Relaxed structures: BaGa2B2O7

In BaGa2B2O7, a fraction x of the Ga atoms was replaced by Al. Every composition used one cell of 12 atoms with 2 of these sites, and the atoms and the lattice relaxed.

BaGa2B2O7 (R32), relaxed in PBEsol+D3(BJ) (SIESTA):
{"group": "R32", "cell": {"a": 5.004, "c": 25.696}, "sites": [["B", "6c", 0, 0, 0.2631], ["Ba", "3a", 0, 0, 0], ["Ga", "6c", 0, 0, 0.4319], ["O", "3b", 0, 0, 0.5], ["O", "18f", 0.0366, 0.4174, 0.933]]}

BaAlGaB2O7 (R3), relaxed in PBEsol+D3(BJ) (SIESTA):
{"group": "R3", "cell": {"a": 5.005, "c": 25.011}, "sites": [["Al", "3a", 0, 0, 0.4309], ["B", "3a", 0, 0, 0.2636], ["B", "3a", 0, 0, 0.7365], ["Ba", "3a", 0, 0, 0.0031], ["Ga", "3a", 0, 0, 0.5682], ["O", "3a", 0, 0, 0.4981], ["O", "9b", 0.0377, 0.4148, 0.9333], ["O", "9b", 0.1111, 0.3593, 0.3999]]}
